K5AuO2Se (P4/mmm)

This crystal was built from K5AuO2Te (P4/mmm) by replacing Te by Se.

Method
Structure relaxed by HSE06 in our DFT code. Relaxed separately: r2SCAN (our DFT code), the hybrid HSE03+SOC (our DFT code) and the machine-learned potential MACE-MPA-0+D3(BJ).

Computing times, on virtual CPUs of a shared AMD EPYC server
Method | k-points | One run
HSE06 (our DFT code) | 5×5×3 | 55 s on 2 CPUs
r2SCAN (our DFT code) | 5×5×3 | 33 s on 1 CPU
mBJ (VASP) | 5×5×3 | not given
MVS (VASP) | 5×5×3 | not given
HSE03+SOC (our DFT code) | 3×3×2 | 2.5 min on 2 CPUs
MACE-MPA-0+D3(BJ) | n/a | under 1 s on 1 CPU
One run is the wall time to compute the 9-atom cell from scratch, at fixed geometry with those k-points, plus any analysis of its bands, orbitals and charges, which differs between methods. Semilocal runs correct the energies, forces and stresses of HSE03+SOC (our DFT code) for a coarse k-mesh, and a single run's time leaves them out.

HSE03 is the screened hybrid HSE with about the range that was first printed for it, which is shorter than HSE06's.

Structure
data_K5AuO2Se
_symmetry_space_group_name_H-M 'P4/mmm'
_symmetry_Int_Tables_number 123
_cell_length_a 5.301
_cell_length_b 5.301
_cell_length_c 9.152
_cell_angle_alpha 90
_cell_angle_beta 90
_cell_angle_gamma 90
loop_
_atom_site_label
_atom_site_fract_x
_atom_site_fract_y
_atom_site_fract_z
O1 0 0 0.2821
K1 0 0 0
K2 0 0.5 0.2488
Se1 0.5 0.5 0
Au1 0 0 0.5

Stability
At 0 K, HSE06 finds no imaginary vibration at the zone centre.

Properties
Property | Method and value
Band gap (eV) | HSE06 gives 2.61, r2SCAN gives 1.67, HSE03+SOC gives 2.24
Formation energy (eV/atom) | HSE06 gives −1.091, r2SCAN gives −1.225, MACE-MPA-0+D3(BJ) gives −1.188
Volume per atom (Å³) | HSE06 gives 28.57, r2SCAN gives 28.21, HSE03+SOC gives 28.60, MACE-MPA-0+D3(BJ) gives 27.56
Bulk modulus (GPa) | HSE03+SOC gives 26, MACE-MPA-0+D3(BJ) gives 27
Harmonic-mean electron mass (m_e) | r2SCAN gives 0.914, HSE03+SOC gives 0.892
Harmonic-mean hole mass (m_e) | HSE03+SOC gives 2.18
Shear modulus (GPa) | HSE03+SOC gives 12, MACE-MPA-0+D3(BJ) gives 12

In HSE06 the gap is indirect. mBJ in the program VASP disagrees on the band gap, giving 3.34 eV. BLYP in the program VASP disagrees on the volume per atom, giving 30.61 Å³.